Computed properties of BaCuMnS3 (P21/m)

This crystal was modelled from BaCuMnSe3 (P21/m) by replacing Se by S.

The geometry is from PBEsol (VASP, 520 eV cutoff) under symmetry constraints. Single-point runs followed with r2SCAN (GPAW). Values from the machine-learned potential SevenNet-0 follow a separate relaxation.

Computing times, on virtual CPUs of a shared Intel Xeon server
Method | k-points | One run
PBEsol (VASP) | 4×8×4 | not given
r2SCAN (GPAW) | 4×8×4 | 12 min on 8 CPUs
HSE06 (VASP) | 3×5×2 | not given
SevenNet-0 | n/a | under 1 s on 1 CPU
PBEsol+DMFT (w2dynamics) | 10×6×4 | not given
One run is the wall time to compute the 12-atom cell from scratch, at fixed geometry with those k-points, plus any analysis of its bands, orbitals and charges, which differs between methods. DMFT's k-points and times are for primitive cells, which can have fewer atoms, and one run covers its bands and all the iterations of its loop.

A machine-learned potential finds that this structure, once disturbed, distorts and gains at least 15 meV per atom. The formation energy's elemental references include antiferromagnetic fcc Mn and the S8 molecule. The density of states is a broadened average over interpolated bands, and can be 20% or more from the value at the Fermi level itself. The spins were started parallel, and another order may lie lower.

Property | PBEsol | SevenNet-0 | r2SCAN
Formation energy (eV/atom) | −1.008 | −0.978 | n/a
Spin moment per atom (μB) | 0.66 | n/a | 0.67
Volume per atom (Å³) | 19.86 | 21.53 | n/a
Density of states within 0.4 eV of E_F (states/eV per atom) | 0.37 | n/a | 0.28

It has no band gap in PBEsol, and the states at the Fermi level are mainly Mn d and S p. Dynamical mean-field theory (PBEsol+DMFT in w2dynamics; U = 6 eV and J = 0.76 eV on Mn d; a static U of 3 eV on S p) describes the paramagnet at 600 K. Such results depend on U and J, and some true Mott insulators stay metals. The paramagnet is a bad metal, in which d electrons of Mn scatter too strongly to form quasiparticles, so it has no mass enhancement. It has unscreened d moments of up to 3.8 μB.

At 0 K, SevenNet-0 finds almost no stiffness against one strain.

The crystal is monoclinic (P21/m). Its primitive cell in extended XYZ format, in Å:
12
Lattice="7.7128 0 -0.0805 0 3.8343 0 -2.8573 0 8.0888" pbc="T T T"
Mn 4.834 2.876 1.167
Mn 0.021 0.959 6.841
Cu -1.052 2.876 4.843
Cu 5.908 0.959 3.165
S -1.621 2.876 7.028
S 6.476 0.959 0.981
S 1.655 2.876 6.945
S 3.2 0.959 1.063
S 4.615 2.876 3.518
S 0.24 0.959 4.491
Ba 0.99 2.876 2.058
Ba 3.865 0.959 5.95